MnCr2PbSe6 (R3)

This crystal was modelled from MnCr2GeSe6 (R3) by replacing Ge by Pb.

We optimised the atoms and lattice with plane-wave r2SCAN in our DFT code, keeping the symmetry. We then ran the hybrid HSE06 (our DFT code) on the result. For comparison we relaxed it with PBEsol (our DFT code).

Computing times, on virtual CPUs of a shared AMD EPYC server
Method | k-points | One run
r2SCAN (our DFT code) | 6×6×6 | 2.4 min on 2 CPUs
r2SCAN (VASP) | 6×6×6 | not given
PBEsol (our DFT code) | 6×6×6 | 2.3 min on 1 CPU
rSCAN (VASP) | 6×6×6 | not given
TM (VASP) | 6×6×6 | not given
HSE06 (our DFT code) | 6×6×6 | 1.7 min on 16 CPUs
PBEsol+DMFT (w2dynamics) | 6×6×6 | not given
One run is the wall time to compute the 10-atom cell from scratch, at fixed geometry with those k-points, plus any analysis of its bands, orbitals and charges, which differs between methods. DMFT's k-points and times are for primitive cells, which can have fewer atoms, and one run covers its bands and all the iterations of its loop.

r2SCAN tends to overstate a metal's moments. The formation energy's elemental references include antiferromagnetic fcc Mn. HSE06 tends to make a metal's bands too wide and its moments too large, so a GGA is often nearer to measurement. The density of states is a broadened average over interpolated bands, and can be 20% or more from the value at the Fermi level itself. Bulk MnCr2PbSe6 was computed with parallel spins. At its relaxed geometry under PBEsol, the lower of two antiparallel starts ends about 85 meV per magnetic atom higher, and no other order was tried.

data_MnCr2PbSe6
_symmetry_space_group_name_H-M 'R3'
_symmetry_Int_Tables_number 146
_cell_length_a 6.651
_cell_length_b 6.651
_cell_length_c 17.655
_cell_angle_alpha 90
_cell_angle_beta 90
_cell_angle_gamma 120
loop_
_atom_site_label
_atom_site_fract_x
_atom_site_fract_y
_atom_site_fract_z
Cr1 0 0 0.1982
Cr2 0 0 0.6871
Mn1 0 0 0.0008
Pb1 0 0 0.4839
Se1 0.3238 0.3404 0.2685
Se2 0.3127 0.0568 0.0943

Formation energy (eV/atom): r2SCAN gives −0.633, PBEsol gives −0.355
Spin moment per atom (μB): r2SCAN gives 0.90, HSE06 gives 0.90, PBEsol gives 0.90
Volume per atom (Å³): r2SCAN gives 22.55, PBEsol gives 21.34
Density of states at E_F (states/eV per atom): r2SCAN gives 0.30, HSE06 gives 0.22, PBEsol gives 0.32

It has no band gap in r2SCAN. It has none in HSE06 either. Dynamical mean-field theory (PBEsol+DMFT in w2dynamics; U = 4.5 eV and J = 0.7 eV on Cr d; U = 6 eV and J = 0.76 eV on Mn d; a static U of 3 eV on Se p) describes the paramagnet at 600 K. Such results depend on U and J, and some true Mott insulators stay metals. The paramagnet is a bad metal, in which d electrons of Cr scatter too strongly to form quasiparticles, so it has no mass enhancement. It has unscreened d moments of up to 3.6 μB.

At 0 K, the machine-learned potential MACE-MPA-0 finds no imaginary vibration in a supercell of 80 atoms.